Relaxed structures: WO3

In WO3, one W atom in 8 was replaced by Mn or Te. All runs used one cell of 32 atoms, in which the atoms and the lattice relaxed.

WO3 (P4/nmm), relaxed in r2SCAN-L (VASP):
{"group": "P4/nmm", "origin": 2, "cell": {"a": 5.346, "c": 3.943}, "sites": [["O", "2c", 0.25, 0.25, 0.5113], ["O", "4d", 0, 0, 0], ["W", "2c", 0.25, 0.25, 0.0628]]}

Te substituting for W in WO3 (P4/nmm), 1 in 8, relaxed in r2SCAN (VASP):
{"group": "I4mm", "cell": {"a": 10.693, "c": 7.732}, "sites": [["O", "2a", 0, 0, 0.0022], ["O", "2a", 0, 0, 0.4995], ["O", "4b", 0, 0.5, 0.0095], ["O", "8c", 0.1242, 0.1242, 0.7504], ["O", "8c", 0.1259, 0.1259, 0.2492], ["O", "8c", 0.2499, 0.2499, 0.4965], ["O", "16e", 0.125, 0.375, 0.7533], ["Te", "2a", 0, 0, 0.7527], ["W", "2a", 0, 0, 0.2523], ["W", "4b", 0, 0.5, 0.2809], ["W", "8c", 0.2495, 0.2495, 0.7253]]}

Te substituting for W in WO3 (P4/nmm), 1 in 8, relaxed in PBEsol (VASP):
{"group": "I4mm", "cell": {"a": 10.71, "c": 7.713}, "sites": [["O", "2a", 0, 0, 0.5034], ["O", "2a", 0, 0, 0.9981], ["O", "4b", 0, 0.5, 0.0092], ["O", "8c", 0.1249, 0.1249, 0.2507], ["O", "8c", 0.1258, 0.1258, 0.7491], ["O", "8c", 0.25, 0.25, 0.9963], ["O", "16e", 0.1249, 0.3749, 0.7531], ["Te", "2a", 0, 0, 0.252], ["W", "2a", 0, 0, 0.7515], ["W", "4b", 0, 0.5, 0.2784], ["W", "8c", 0.2499, 0.2499, 0.2276]]}

Te substituting for W in WO3 (P4/nmm), 1 in 8, relaxed in r2SCAN-L (VASP):
{"group": "I4mm", "cell": {"a": 10.727, "c": 7.745}, "sites": [["O", "2a", 0, 0, 0.0025], ["O", "2a", 0, 0, 0.4989], ["O", "4b", 0, 0.5, 0.0097], ["O", "8c", 0.1243, 0.1243, 0.7504], ["O", "8c", 0.1259, 0.1259, 0.2492], ["O", "8c", 0.25, 0.25, 0.4963], ["O", "16e", 0.125, 0.375, 0.2533], ["Te", "2a", 0, 0, 0.7525], ["W", "2a", 0, 0, 0.2521], ["W", "4b", 0, 0.5, 0.2803], ["W", "8c", 0.2496, 0.2496, 0.7261]]}
